Relaxed structures from a DFT study of Ca on Ga's site in ZnInGaO4 (R3m)

They can include metastable forms and reference structures, such as a clean host or a free molecule. Learned potentials proposed many of the starting structures, and made any amorphous part.

A periodic cell (CaGa8In9O36Zn9, charge -1), relaxed in r2SCAN:
63
Lattice="-4.966 -8.6013 0 4.966 -8.6013 0 -1.6553 -4.7785 8.5883" pbc="T T T"
Zn -0.039 -11.449 0.004
Zn -4.957 -8.611 0.014
Zn -3.315 -5.776 0.011
Zn -1.624 -2.848 0.02
O 1.649 -12.424 0.208
O -0.037 -15.304 0.543
O -1.689 -12.444 0.548
O -0.001 -9.522 0.546
O 3.298 -9.52 0.544
O -1.621 -6.71 0.531
O 0.038 -3.849 0.529
O -3.296 -9.57 0.574
O 1.654 -6.695 0.563
O 3.53 -11.344 2.446
O 0.015 -17.213 2.489
Ga -0.016 -15.339 2.547
O 1.656 -14.592 2.462
O -1.651 -14.342 2.523
Ga -1.697 -12.424 2.528
Ca 1.657 -12.429 2.467
O -3.31 -11.458 2.538
O -0.212 -11.347 2.482
Ga -0.022 -9.523 2.528
Ga 3.343 -9.522 2.547
O -1.665 -8.61 2.529
O 1.661 -8.605 2.532
Ga -1.633 -6.73 2.524
Ga 1.657 -6.692 2.523
O 0.005 -5.738 2.498
Ga 0.045 -3.824 2.523
Ga -3.312 -9.558 2.552
O -1.639 -18.142 4.512
O -3.318 -15.286 4.466
O -0.013 -15.319 4.513
O -4.965 -12.447 4.483
O -1.666 -12.441 4.493
O -3.325 -9.545 4.502
O 0.004 -9.543 4.493
O -1.632 -6.686 4.484
O 1.662 -12.428 4.672
In -1.661 -14.337 5.543
In -3.316 -11.475 5.533
In -1.652 -8.593 5.542
In 1.652 -8.597 5.538
In 1.66 -14.339 5.578
In -0.002 -11.469 5.567
In 3.312 -11.474 5.585
In -0.001 -5.735 5.551
In -0.002 -17.202 5.666
O -1.707 -16.22 6.612
O -3.317 -13.383 6.606
O -0.036 -13.392 6.628
O -4.96 -10.561 6.611
O -1.661 -10.512 6.597
O 1.645 -10.476 6.632
O -3.269 -7.626 6.614
O 0.003 -7.638 6.604
O -1.621 -4.801 6.648
Zn -3.317 -13.388 8.564
Zn -0.002 -13.379 8.576
Zn -1.649 -10.521 8.562
Zn 1.65 -10.517 8.582
Zn 0.003 -7.642 8.56

A periodic cell (CaGa8In9O36Zn9, charge +1), relaxed in r2SCAN:
63
Lattice="-4.966 -8.6013 0 4.966 -8.6013 0 -1.6553 -4.7785 8.5883" pbc="T T T"
Zn -0.296 -11.287 0.014
Zn -4.907 -8.638 0.011
Zn 1.677 -8.59 0.014
Zn 3.263 -5.737 0.006
Zn -3.282 -6.056 0.063
O -0.103 -15.349 0.497
O -1.772 -12.459 0.512
O -0.007 -9.441 0.514
O -1.519 -6.735 0.521
O -3.24 -9.564 0.569
O 3.353 -9.515 0.551
O 1.631 -6.685 0.561
O 0.103 -3.822 0.56
O 2.444 -11.985 1.111
O 1.63 -14.691 2.226
O -0.29 -11.331 2.228
O 3.205 -11.547 2.359
O -0.018 -17.283 2.505
Ga -0.06 -15.414 2.504
O -1.641 -14.328 2.487
Ga -1.775 -12.409 2.504
Ga -3.299 -9.564 2.527
Ga 3.278 -9.559 2.508
Ga -0.023 -9.527 2.503
O 1.654 -8.605 2.488
Ga -1.624 -6.736 2.501
Ga 1.665 -6.691 2.507
Ga 0.003 -3.856 2.504
O -3.376 -11.457 2.581
O -1.657 -8.609 2.609
O 0.011 -5.739 2.564
Ca 1.28 -12.654 2.803
O -1.703 -6.627 4.446
O -1.648 -18.238 4.456
O -3.271 -15.312 4.456
O 0.013 -15.282 4.461
O -5.061 -12.351 4.45
O -1.598 -12.421 4.457
O -3.351 -9.556 4.481
O 0.048 -9.619 4.453
O 1.673 -12.406 4.835
In -1.633 -8.599 5.402
In -0.024 -17.208 5.545
In -1.647 -14.335 5.534
In -3.316 -11.463 5.495
In 1.661 -8.607 5.527
In -0.005 -5.722 5.454
In 1.661 -14.338 5.674
In -0.015 -11.453 5.703
In 3.317 -11.461 5.746
O -3.336 -13.363 6.528
O -3.292 -7.68 6.547
O -0.023 -7.629 6.526
O -1.69 -10.465 6.576
O -1.642 -16.261 6.672
O -0.059 -13.423 6.661
O -4.943 -10.477 6.725
O 1.646 -10.418 6.663
O -1.567 -4.843 6.668
Zn -2.961 -7.479 8.377
Zn -3.301 -13.363 8.478
Zn -1.624 -10.477 8.527
Zn 0.007 -7.609 8.469

A periodic cell (CaGa8In9O36Zn9, atomic moments summing to 0.9 μB), relaxed in r2SCAN:
63
Lattice="-4.966 -8.6013 0 4.966 -8.6013 0 -1.6553 -4.7785 8.5883" pbc="T T T"
Zn -0.045 -11.447 0.024
Zn -4.954 -8.612 0.019
Zn 1.647 -8.595 0
Zn -3.314 -5.782 0.025
Zn 3.297 -5.74 0.006
Zn -1.62 -2.843 0.035
O 1.654 -12.428 0.214
O -0.041 -15.305 0.536
O -1.698 -12.45 0.537
O -0.002 -9.516 0.536
O 3.296 -9.515 0.534
O -1.616 -6.715 0.527
O 0.04 -3.858 0.524
O -3.296 -9.575 0.566
O 1.652 -6.696 0.566
O 1.648 -14.599 2.415
O -0.213 -11.35 2.411
O 3.531 -11.338 2.396
O 0.013 -17.215 2.474
O -1.653 -14.343 2.515
Ga -1.7 -12.425 2.539
Ca 1.657 -12.431 2.501
O -3.31 -11.46 2.53
Ga -0.027 -9.525 2.539
O -1.667 -8.614 2.525
O 1.658 -8.608 2.519
Ga -1.635 -6.737 2.533
Ga 1.654 -6.695 2.539
O 0.001 -5.742 2.501
Ga 0.047 -3.827 2.529
Ga -0.025 -15.345 2.563
Ga -3.313 -9.561 2.558
Ga 3.34 -9.516 2.562
O -1.638 -18.15 4.516
O -3.31 -15.295 4.477
O -0.006 -15.319 4.518
O -4.978 -12.437 4.482
O -1.652 -12.439 4.492
O 0.007 -9.56 4.493
O -3.331 -9.548 4.505
O -1.651 -6.685 4.486
O 1.663 -12.43 4.694
In -3.315 -11.477 5.535
In -1.655 -8.599 5.543
In 1.655 -8.605 5.549
In -0.002 -5.737 5.544
In -1.657 -14.341 5.554
In 1.657 -14.342 5.607
In -0.002 -11.471 5.597
In 3.314 -11.472 5.613
In 0.001 -17.207 5.669
O -1.696 -16.229 6.636
O -3.318 -13.385 6.601
O -0.037 -13.396 6.646
O -4.956 -10.559 6.632
O -1.664 -10.513 6.604
O 1.648 -10.477 6.649
O -3.272 -7.633 6.638
O 0 -7.642 6.6
O -1.615 -4.805 6.658
Zn -3.321 -13.39 8.555
Zn -1.65 -10.525 8.564
Zn -0.002 -7.645 8.551

A periodic cell (CaGa24In25O100Zn25, charge -1), relaxed in r2SCAN:
175
Lattice="-8.2766 -4.7785 8.5883 0 9.557 8.5883 -8.2766 4.7785 -8.5883" pbc="T T T"
O -8.274 4.777 -6.091
Ga -9.922 3.826 -6.046
Ga -6.626 3.826 -6.046
Ga -8.274 6.68 -6.046
O -9.916 3.831 -4.095
O -6.633 3.831 -4.096
O -8.275 6.673 -4.096
In -13.24 1.911 -3.03
In -9.933 1.909 -3.037
In -6.619 1.909 -3.038
In -3.31 1.911 -3.03
In -11.588 4.778 -3.04
In -4.962 4.778 -3.036
In -9.932 7.647 -3.041
In -6.619 7.647 -3.037
In -8.275 10.511 -3.03
In -8.275 4.778 -2.928
O -8.276 2.818 -1.984
O -11.593 2.864 -1.984
O -4.958 2.862 -1.983
O -9.974 5.759 -1.986
O -6.578 5.759 -1.983
O -8.277 8.608 -1.985
Zn -8.275 2.818 0.011
Zn -11.594 2.861 -0.017
Zn -4.954 2.861 -0.015
Zn -9.967 5.755 0.005
Zn -6.577 5.759 0.015
Zn -8.275 8.611 -0.02
O -8.274 4.777 0.219
O -9.974 1.881 0.534
O -6.575 1.88 0.536
O -11.63 4.756 0.538
O -4.913 4.754 0.535
O -9.933 7.695 0.538
O -6.617 7.702 0.533
O -13.254 1.903 0.562
O -3.293 1.901 0.563
O -8.276 10.527 0.562
Ga -11.599 -0.969 2.532
Ga -8.275 -0.957 2.534
Ga -4.951 -0.97 2.532
O -13.245 -0.003 2.516
O -9.949 -0.047 2.516
O -6.6 -0.049 2.518
O -3.304 -0.005 2.517
Ga -13.239 1.912 2.53
Ga -9.952 1.852 2.528
Ga -6.597 1.85 2.528
Ga -3.31 1.911 2.53
O -8.275 2.604 2.464
O -14.9 2.864 2.517
O -11.584 2.865 2.512
O -4.963 2.865 2.511
O -1.648 2.864 2.517
Ga -14.912 4.772 2.532
Ga -11.645 4.789 2.527
Ca -8.271 4.776 2.464
Ga -4.9 4.788 2.528
Ga -1.635 4.773 2.532
O -13.289 5.74 2.518
O -3.258 5.741 2.519
O -10.151 5.861 2.476
O -6.392 5.865 2.453
Ga -13.241 7.645 2.535
Ga -3.309 7.646 2.534
Ga -9.97 7.692 2.527
Ga -6.58 7.694 2.528
O -11.616 8.639 2.518
O -8.274 8.6 2.516
O -4.934 8.64 2.516
Ga -11.589 10.528 2.532
Ga -8.275 10.51 2.53
Ga -4.96 10.53 2.532
O -9.93 11.472 2.517
O -6.619 11.472 2.516
O -11.591 -0.962 4.483
O -8.275 -0.955 4.485
O -4.96 -0.963 4.483
O -13.238 1.913 4.474
O -9.947 1.902 4.496
O -6.603 1.9 4.497
O -3.315 1.914 4.473
O -14.905 4.777 4.483
O -11.605 4.768 4.497
O -4.949 4.771 4.496
O -1.646 4.777 4.482
O -13.241 7.645 4.486
O -3.31 7.645 4.485
O -9.932 7.666 4.498
O -6.62 7.661 4.495
O -11.589 10.52 4.483
O -8.276 10.509 4.474
O -4.962 10.519 4.483
O -8.273 4.778 4.667
In -8.276 -2.865 5.558
In -9.935 0 5.556
In -6.615 -0.001 5.555
In -11.591 2.866 5.56
In -8.274 2.861 5.59
In -4.962 2.865 5.561
In -13.244 5.729 5.555
In -9.936 5.737 5.583
In -6.615 5.736 5.594
In -3.307 5.73 5.554
In -14.895 8.6 5.558
In -11.584 8.606 5.556
In -8.277 8.606 5.558
In -4.967 8.604 5.556
In -1.656 8.601 5.558
O -9.928 -1.914 6.618
O -6.623 -1.916 6.616
O -11.583 0.949 6.617
O -8.274 0.945 6.622
O -4.967 0.948 6.616
O -13.247 3.828 6.618
O -3.304 3.828 6.616
O -14.899 6.693 6.617
O -11.595 6.694 6.621
O -4.955 6.694 6.623
O -1.652 6.694 6.616
O -13.246 9.556 6.617
O -9.938 9.559 6.617
O -6.614 9.556 6.616
O -3.306 9.555 6.617
O -9.966 3.802 6.653
O -6.584 3.801 6.657
O -8.276 6.732 6.653
Zn -9.926 -1.916 8.585
Zn -6.623 -1.916 8.584
Zn -11.565 0.956 8.581
Zn -8.273 0.958 8.584
Zn -4.981 0.955 8.58
Zn -13.23 3.838 8.581
Zn -9.934 3.82 8.601
Zn -6.614 3.819 8.605
Zn -3.318 3.837 8.58
Zn -14.897 6.694 8.584
Zn -11.582 6.687 8.583
Zn -8.275 6.694 8.602
Zn -4.965 6.687 8.585
Zn -1.652 6.694 8.584
Zn -9.938 9.54 8.581
Zn -6.611 9.54 8.581
Zn -16.551 9.556 8.587
Zn -13.246 9.554 8.584
Zn -3.303 9.554 8.585
O -9.913 -0.009 9.149
O -6.633 -0.009 9.149
O -3.308 5.75 9.149
O -13.24 5.752 9.149
O -11.601 8.591 9.148
O -4.949 8.591 9.149
O -8.274 -2.871 9.153
O -11.589 2.865 9.158
O -8.275 2.865 9.16
O -4.959 2.863 9.159
O -9.931 5.734 9.16
O -6.618 5.734 9.159
O -14.899 8.602 9.152
O -8.275 8.605 9.158
O -1.65 8.601 9.153
O -8.273 0.961 11.106
Ga -8.275 2.868 11.124
O -9.928 3.823 11.108
O -6.621 3.823 11.107
Ga -9.929 5.733 11.124
Ga -6.621 5.733 11.124
O -11.58 6.686 11.106
O -8.274 6.686 11.108
O -4.968 6.685 11.105
O -8.276 2.868 13.074
O -9.929 5.733 13.074
O -6.622 5.733 13.074
O -8.275 4.778 15.206

A periodic cell (CaGa8In9O36Zn9, charge -1), relaxed in HSE06:
63
Lattice="-4.966 -8.6013 0 4.966 -8.6013 0 -1.6553 -4.7785 8.5883" pbc="T T T"
Zn -4.961 -8.607 0.008
Zn -3.314 -5.771 0.003
Zn -1.627 -2.848 0.009
O 1.653 -12.426 0.245
O -0.034 -15.3 0.542
O -1.686 -12.442 0.548
O -0.001 -9.526 0.547
O 3.298 -9.523 0.542
O -1.623 -6.707 0.533
O 0.032 -3.848 0.532
O -3.299 -9.567 0.574
O 1.654 -6.693 0.571
O 0.011 -17.211 2.498
Ga -0.009 -15.336 2.546
O 1.655 -14.576 2.471
O -1.648 -14.339 2.527
Ga -1.691 -12.416 2.529
Ca 1.66 -12.429 2.479
O -3.309 -11.462 2.541
O -0.196 -11.357 2.485
O 3.517 -11.351 2.459
Ga -3.311 -9.559 2.547
Ga -0.026 -9.533 2.529
Ga 3.343 -9.529 2.545
O -1.661 -8.608 2.535
O 1.659 -8.609 2.532
Ga -1.643 -6.729 2.527
Ga 1.656 -6.692 2.529
O -0.001 -5.736 2.506
Ga 0.039 -3.817 2.526
O -1.644 -18.144 4.512
O -3.317 -15.288 4.47
O -0.012 -15.312 4.513
O -4.964 -12.448 4.489
O -1.661 -12.441 4.497
O -3.323 -9.551 4.496
O 0.008 -9.547 4.497
O -1.634 -6.686 4.49
O 1.661 -12.429 4.665
In -1.66 -14.338 5.543
In -3.313 -11.478 5.531
In -1.65 -8.597 5.536
In 1.654 -8.6 5.54
In 0 -5.736 5.55
In -0.005 -17.201 5.645
In 1.659 -14.339 5.581
In -0.002 -11.469 5.575
In 3.313 -11.473 5.585
O -1.7 -16.224 6.598
O -3.317 -13.384 6.599
O -0.036 -13.392 6.623
O -4.959 -10.553 6.595
O -1.661 -10.512 6.592
O 1.647 -10.477 6.625
O -3.274 -7.632 6.597
O 0.001 -7.64 6.599
O -1.621 -4.8 6.637
Zn -1.688 -16.231 8.585
Zn -3.315 -13.385 8.564
Zn -0.006 -13.378 8.577
Zn -1.65 -10.519 8.565
Zn 1.648 -10.513 8.581
Zn 0.001 -7.644 8.561

A periodic cell (CaGa8In9O36Zn9, net moment 1 μB), relaxed in HSE06:
63
Lattice="-4.966 -8.6013 0 4.966 -8.6013 0 -1.6553 -4.7785 8.5883" pbc="T T T"
Zn -4.954 -8.612 0.013
Zn 1.644 -8.581 0
Zn -3.307 -5.894 0.017
Zn 3.284 -5.741 0.002
Zn -1.518 -2.794 0.011
O 1.652 -12.426 0.218
O -0.052 -15.31 0.538
O -1.703 -12.45 0.544
O -0.004 -9.509 0.544
O 3.297 -9.508 0.538
O -1.599 -6.716 0.54
O 0.046 -3.864 0.539
O -3.299 -9.569 0.577
O 1.646 -6.689 0.585
O 1.656 -14.56 2.397
O -0.179 -11.368 2.408
O 3.498 -11.363 2.394
O 0.008 -17.211 2.524
Ga -0.013 -15.333 2.541
O -1.648 -14.338 2.53
Ga -1.693 -12.419 2.534
O -3.311 -11.466 2.549
Ga -3.308 -9.562 2.541
Ga -0.026 -9.533 2.534
Ga 3.337 -9.53 2.541
O -1.66 -8.608 2.548
O 1.659 -8.611 2.532
Ga -1.641 -6.732 2.539
Ga 1.656 -6.693 2.538
Ga 0.039 -3.818 2.538
Ca 1.659 -12.432 2.578
O -0.004 -5.734 2.556
O -1.652 -18.169 4.506
O -3.301 -15.3 4.484
O 0.006 -15.294 4.506
O -4.981 -12.416 4.504
O -1.645 -12.433 4.492
O -3.32 -9.555 4.493
O 0.01 -9.567 4.492
O -1.669 -6.685 4.503
O 1.664 -12.432 4.694
In -3.307 -11.474 5.541
In -1.651 -8.605 5.541
In -0.001 -5.735 5.54
In -0.003 -17.203 5.561
In -1.654 -14.335 5.553
In 1.654 -14.344 5.637
In -0.008 -11.466 5.605
In 3.314 -11.466 5.639
In 1.653 -8.607 5.552
O -1.662 -16.246 6.621
O -3.319 -13.382 6.591
O -0.038 -13.392 6.634
O -4.952 -10.51 6.638
O -1.666 -10.509 6.595
O 1.644 -10.477 6.635
O -3.305 -7.659 6.632
O -0.003 -7.64 6.59
O -1.615 -4.803 6.646
Zn -1.798 -16.168 8.584
Zn -3.319 -13.385 8.555
Zn -1.641 -10.525 8.56
Zn -0.003 -7.644 8.553

A periodic cell (CaGa8In9O36Zn9, charge +1), relaxed in HSE06:
63
Lattice="-4.966 -8.6013 0 4.966 -8.6013 0 -1.6553 -4.7785 8.5883" pbc="T T T"
Zn -4.916 -8.621 0.003
Zn 1.668 -8.593 0.008
Zn -3.292 -6.085 0.033
O -0.089 -15.334 0.509
O -1.749 -12.456 0.514
O -0.013 -9.461 0.517
O -1.548 -6.737 0.521
O -3.257 -9.564 0.569
O 3.355 -9.5 0.555
O 1.639 -6.689 0.565
O 0.107 -3.829 0.558
O 2.5 -11.95 1.162
O 1.629 -14.663 2.262
O -0.278 -11.339 2.263
O 3.241 -11.522 2.352
O -0.014 -17.264 2.51
Ga -0.049 -15.396 2.52
O -1.646 -14.332 2.498
Ga -1.76 -12.41 2.513
Ga -3.306 -9.566 2.528
Ga -0.036 -9.533 2.512
Ga 3.282 -9.532 2.508
O 1.644 -8.608 2.492
Ga -1.639 -6.741 2.513
Ga 1.66 -6.694 2.512
O 0.001 -5.749 2.54
Ga 0.02 -3.868 2.504
O -3.364 -11.461 2.565
O -1.665 -8.611 2.583
Ca 1.324 -12.622 2.797
O -5.048 -12.368 4.448
O -1.651 -18.227 4.454
O -3.284 -15.31 4.462
O 0.007 -15.29 4.479
O -1.616 -12.422 4.47
O -3.344 -9.559 4.484
O 0.031 -9.608 4.464
O -1.695 -6.645 4.461
O 1.663 -12.415 4.835
In -1.64 -8.606 5.426
In -0.019 -17.214 5.537
In -1.651 -14.335 5.523
In -3.318 -11.463 5.495
In 1.654 -8.611 5.518
In -0.01 -5.728 5.467
In 1.657 -14.343 5.666
In -0.021 -11.455 5.692
In 3.314 -11.461 5.71
O -3.337 -13.367 6.525
O -0.019 -7.634 6.528
O -1.648 -16.265 6.644
O -1.69 -10.477 6.577
O 1.646 -10.431 6.644
O -3.296 -7.675 6.551
O -0.06 -13.421 6.65
O -4.953 -10.487 6.694
O -1.577 -4.831 6.652
Zn -2.954 -7.469 8.383
Zn -3.304 -13.371 8.482
Zn -1.63 -10.496 8.535
Zn 0.011 -7.62 8.48
Zn -1.966 -16.058 8.572
Zn 1.613 -10.517 8.584

A periodic cell (CaGa8In9O36Zn9, charge +1), relaxed in DD-RSH-CAM:
63
Lattice="-4.966 -8.6013 0 4.966 -8.6013 0 -1.6553 -4.7785 8.5883" pbc="T T T"
Zn -4.922 -8.613 0.005
Zn 1.658 -8.593 0.012
Zn -3.293 -6.094 0.031
Zn 3.27 -5.738 -0.001
O -0.083 -15.332 0.52
O -1.743 -12.454 0.524
O -0.021 -9.465 0.527
O -1.559 -6.742 0.529
O -3.265 -9.566 0.572
O 3.355 -9.492 0.558
O 1.639 -6.689 0.572
O 0.11 -3.831 0.56
O 2.533 -11.932 1.183
O 1.628 -14.65 2.276
O 3.277 -11.5 2.346
O -0.272 -11.343 2.275
O -0.012 -17.254 2.505
Ga -0.045 -15.387 2.524
O -1.65 -14.335 2.495
Ga -1.752 -12.412 2.517
Ga -3.309 -9.567 2.528
Ga -0.043 -9.535 2.515
Ga 3.287 -9.518 2.504
O 1.641 -8.61 2.485
Ga -1.646 -6.743 2.517
Ga 1.655 -6.696 2.513
O -0.003 -5.751 2.528
Ga 0.032 -3.871 2.503
O -3.356 -11.464 2.557
O -1.669 -8.612 2.575
Ca 1.359 -12.599 2.804
O -1.653 -18.22 4.449
O -5.042 -12.377 4.444
O -3.291 -15.311 4.459
O 0.002 -15.295 4.481
O -1.622 -12.425 4.471
O -3.346 -9.561 4.481
O 0.025 -9.605 4.464
O -1.694 -6.653 4.462
O 1.655 -12.42 4.846
In -1.643 -8.61 5.428
In -0.019 -17.216 5.53
In -1.654 -14.335 5.516
In -3.318 -11.466 5.489
In 1.649 -8.614 5.514
In -0.013 -5.731 5.47
In 1.652 -14.345 5.664
In -0.025 -11.458 5.691
In 3.311 -11.464 5.697
O -3.339 -13.369 6.518
O -3.297 -7.672 6.548
O -0.02 -7.637 6.523
O -1.655 -16.265 6.628
O -0.067 -13.425 6.646
O -1.691 -10.484 6.572
O 1.645 -10.432 6.637
O -1.579 -4.832 6.644
O -4.959 -10.497 6.675
Zn -2.944 -7.461 8.389
Zn -3.305 -13.373 8.485
Zn -1.635 -10.504 8.544
Zn 0.015 -7.63 8.488
Zn -1.971 -16.055 8.572

A periodic cell (CaGa8In9O36Zn9, charge -1), relaxed in DD-RSH-CAM:
63
Lattice="-4.966 -8.6013 0 4.966 -8.6013 0 -1.6553 -4.7785 8.5883" pbc="T T T"
Zn -4.962 -8.606 0.011
Zn -3.312 -5.769 0.001
Zn -1.628 -2.85 0.007
O 1.654 -12.426 0.268
O -0.032 -15.3 0.548
O 3.299 -9.524 0.548
O -1.623 -6.708 0.542
O 0.033 -3.847 0.54
O -1.684 -12.44 0.556
O -3.299 -9.567 0.581
O -0.002 -9.528 0.555
O 1.654 -6.693 0.581
O 0.01 -17.21 2.498
Ga -0.007 -15.336 2.545
O 1.656 -14.581 2.47
O -1.649 -14.338 2.525
Ga -1.691 -12.413 2.531
Ca 1.66 -12.428 2.5
O -3.309 -11.463 2.537
O -0.201 -11.354 2.484
O 3.522 -11.349 2.459
Ga -3.311 -9.559 2.546
Ga -0.029 -9.534 2.531
Ga 3.344 -9.531 2.544
O -1.661 -8.608 2.532
O 1.658 -8.609 2.529
Ga -1.645 -6.731 2.529
Ga 1.655 -6.692 2.532
O -0.002 -5.735 2.507
Ga 0.04 -3.814 2.528
O -1.649 -18.146 4.508
O -3.317 -15.289 4.47
O -0.012 -15.308 4.509
O -4.963 -12.447 4.489
O -1.662 -12.44 4.497
O -3.319 -9.554 4.491
O 0.007 -9.547 4.498
O -1.635 -6.687 4.489
O 1.66 -12.429 4.683
In -1.66 -14.338 5.538
In -3.313 -11.478 5.527
In -1.65 -8.598 5.53
In 1.653 -8.6 5.536
In -0.001 -5.736 5.542
In -0.005 -17.201 5.624
In 1.658 -14.34 5.582
In -0.003 -11.469 5.578
In 3.314 -11.472 5.585
O -1.696 -16.227 6.583
O -3.318 -13.385 6.589
O -0.039 -13.394 6.619
O -4.959 -10.546 6.581
O -1.661 -10.512 6.585
O 1.647 -10.475 6.62
O -3.279 -7.636 6.583
O 0.001 -7.64 6.589
O -1.618 -4.801 6.629
Zn -1.684 -16.233 8.582
Zn -3.313 -13.384 8.566
Zn -0.006 -13.379 8.584
Zn -1.65 -10.519 8.572
Zn 1.649 -10.512 8.587
Zn 0.002 -7.646 8.564

A periodic cell (CaGa8In9O36Zn9, net moment 1 μB), relaxed in DD-RSH-CAM:
63
Lattice="-4.966 -8.6013 0 4.966 -8.6013 0 -1.6553 -4.7785 8.5883" pbc="T T T"
Zn -4.955 -8.612 0.017
Zn 1.643 -8.585 0.009
Zn -3.307 -5.932 0.009
Zn 3.287 -5.738 0.009
Zn -1.486 -2.776 0.009
O 1.651 -12.426 0.205
O -0.051 -15.315 0.55
O 3.302 -9.506 0.55
O -1.599 -6.722 0.548
O 0.052 -3.861 0.548
O -1.706 -12.447 0.555
O -3.298 -9.568 0.59
O -0.009 -9.508 0.554
O 1.647 -6.689 0.595
O 1.657 -14.562 2.388
O -0.18 -11.367 2.399
O 3.505 -11.361 2.388
O 0.009 -17.211 2.523
Ga -0.012 -15.333 2.546
O -1.648 -14.337 2.526
Ga -1.692 -12.417 2.54
O -3.31 -11.465 2.544
Ga -3.307 -9.562 2.549
Ga -0.027 -9.533 2.539
Ga 3.338 -9.531 2.546
O -1.661 -8.609 2.543
O 1.658 -8.612 2.527
Ga -1.641 -6.734 2.542
Ga 1.656 -6.693 2.542
O -0.005 -5.734 2.544
Ga 0.043 -3.818 2.542
Ca 1.661 -12.431 2.613
O -1.65 -18.17 4.507
O -3.304 -15.298 4.482
O 0.009 -15.295 4.506
O -4.984 -12.417 4.502
O -1.643 -12.429 4.494
O -3.322 -9.554 4.498
O 0.007 -9.571 4.494
O -1.673 -6.683 4.501
O 1.663 -12.432 4.724
In -1.655 -14.334 5.538
In -3.309 -11.477 5.53
In -1.65 -8.602 5.529
In 1.651 -8.607 5.537
In -0.003 -5.736 5.524
In -0.006 -17.202 5.557
In 1.653 -14.345 5.641
In -0.009 -11.466 5.615
In 3.314 -11.467 5.642
O -1.672 -16.241 6.603
O -3.321 -13.385 6.58
O -0.047 -13.397 6.633
O -4.952 -10.517 6.624
O -1.67 -10.506 6.588
O 1.645 -10.467 6.633
O -3.301 -7.659 6.625
O -0.003 -7.638 6.58
O -1.607 -4.809 6.643
Zn -1.83 -16.15 8.572
Zn -3.316 -13.385 8.556
Zn -1.641 -10.525 8.567
Zn -0.001 -7.644 8.555
